Relaxed structures: Pb6SSeTe4

In Pb6SSeTe4, every Pb atom was replaced by Zn or Sn. Each began in the structure of Pb6SSeTe4, and the atoms and the lattice relaxed within its symmetry.

Zn6SSeTe4 (Cm), relaxed in r2SCAN:
{"group": "Cm", "cell": {"a": 16.287, "b": 4.268, "c": 9.68, "beta": 105.66}, "sites": [["S", "2a", 0.4934, 0.5, 0.5365], ["Se", "2a", 0.3465, 0, 0.265], ["Te", "2a", 0.135, 0.5, 0.34], ["Te", "2a", 0.164, 0.5, 0.8763], ["Te", "2a", 0.304, 0, 0.6686], ["Te", "2a", 0.4695, 0.5, 0.0297], ["Zn", "2a", 0.0693, 0.5, 0.0651], ["Zn", "2a", 0.1176, 0, 0.7175], ["Zn", "2a", 0.2258, 0, 0.369], ["Zn", "2a", 0.3249, 0.5, 0.8304], ["Zn", "2a", 0.4241, 0, 0.5292], ["Zn", "2a", 0.426, 0.5, 0.2727]]}

Sn6SSeTe4 (Cm), relaxed in PBEsol:
{"group": "Cm", "cell": {"a": 18.951, "b": 4.345, "c": 8.728, "beta": 103.37}, "sites": [["S", "2a", 0.4967, 0.5, 0.5109], ["Se", "2a", 0.3372, 0, 0.1777], ["Sn", "2a", 0.1569, 0, 0.5766], ["Sn", "2a", 0.1728, 0, 0.0866], ["Sn", "2a", 0.3345, 0.5, 0.9223], ["Sn", "2a", 0.3424, 0.5, 0.404], ["Sn", "2a", 0.4965, 0, 0.714], ["Sn", "2a", 0.4977, 0, 0.2505], ["Te", "2a", 0.0033, 0, 0.007], ["Te", "2a", 0.1651, 0.5, 0.8386], ["Te", "2a", 0.169, 0.5, 0.3403], ["Te", "2a", 0.3278, 0, 0.6715]]}

Sn6SSeTe4 (Cm), relaxed in r2SCAN:
{"group": "Cm", "cell": {"a": 19.644, "b": 4.384, "c": 9.022, "beta": 106.09}, "sites": [["S", "2a", 0.4879, 0.5, 0.5177], ["Se", "2a", 0.332, 0, 0.1865], ["Sn", "2a", 0.0035, 0.5, 0.241], ["Sn", "2a", 0.1672, 0, 0.5755], ["Sn", "2a", 0.1789, 0, 0.0841], ["Sn", "2a", 0.3365, 0.5, 0.9177], ["Sn", "2a", 0.3459, 0.5, 0.4015], ["Sn", "2a", 0.4988, 0, 0.7101], ["Te", "2a", 0.1609, 0.5, 0.8382], ["Te", "2a", 0.1639, 0.5, 0.339], ["Te", "2a", 0.3261, 0, 0.6797], ["Te", "2a", 0.4985, 0.5, 0.0089]]}

Sn6SSeTe4 (Cm), held on the lattice of Pb6SSeTe4, relaxed in HSE06:
{"group": "Cm", "cell": {"a": 19.66, "b": 4.498, "c": 9.093, "beta": 103.61}, "sites": [["S", "2a", 0.4866, 0.5, 0.518], ["Se", "2a", 0.3323, 0, 0.1873], ["Sn", "2a", 0.0021, 0.5, 0.236], ["Sn", "2a", 0.1689, 0, 0.576], ["Sn", "2a", 0.179, 0, 0.0827], ["Sn", "2a", 0.3357, 0.5, 0.916], ["Sn", "2a", 0.346, 0.5, 0.3989], ["Sn", "2a", 0.4976, 0, 0.7045], ["Te", "2a", 0.1622, 0.5, 0.844], ["Te", "2a", 0.1632, 0.5, 0.3438], ["Te", "2a", 0.3274, 0, 0.682], ["Te", "2a", 0.4989, 0.5, 0.0108]]}

Sn6SSeTe4 (Cm), held on the lattice of Pb6SSeTe4, relaxed in PBEsol:
{"group": "Cm", "cell": {"a": 19.409, "b": 4.456, "c": 8.901, "beta": 103.27}, "sites": [["S", "2a", 0.4906, 0.5, 0.5132], ["Se", "2a", 0.3338, 0, 0.1827], ["Sn", "2a", 0.1655, 0, 0.5785], ["Sn", "2a", 0.1766, 0, 0.0862], ["Sn", "2a", 0.3356, 0.5, 0.9211], ["Sn", "2a", 0.3455, 0.5, 0.4025], ["Sn", "2a", 0.4978, 0, 0.7072], ["Sn", "2a", 0.5, 0, 0.2426], ["Te", "2a", 0.0002, 0, 0.0083], ["Te", "2a", 0.1623, 0.5, 0.84], ["Te", "2a", 0.1646, 0.5, 0.3404], ["Te", "2a", 0.3276, 0, 0.6774]]}

Sn6SSeTe4 (Cm), held on the lattice of Pb6SSeTe4, relaxed in r2SCAN:
{"group": "Cm", "cell": {"a": 19.687, "b": 4.51, "c": 9.108, "beta": 103.49}, "sites": [["S", "2a", 0.4865, 0.5, 0.5181], ["Se", "2a", 0.3322, 0, 0.1886], ["Sn", "2a", 0.0022, 0.5, 0.2358], ["Sn", "2a", 0.169, 0, 0.5761], ["Sn", "2a", 0.1791, 0, 0.0829], ["Sn", "2a", 0.3357, 0.5, 0.9149], ["Sn", "2a", 0.346, 0.5, 0.3981], ["Sn", "2a", 0.4977, 0, 0.7033], ["Te", "2a", 0.1621, 0.5, 0.8444], ["Te", "2a", 0.1631, 0.5, 0.3443], ["Te", "2a", 0.3276, 0, 0.6822], ["Te", "2a", 0.4988, 0.5, 0.0112]]}
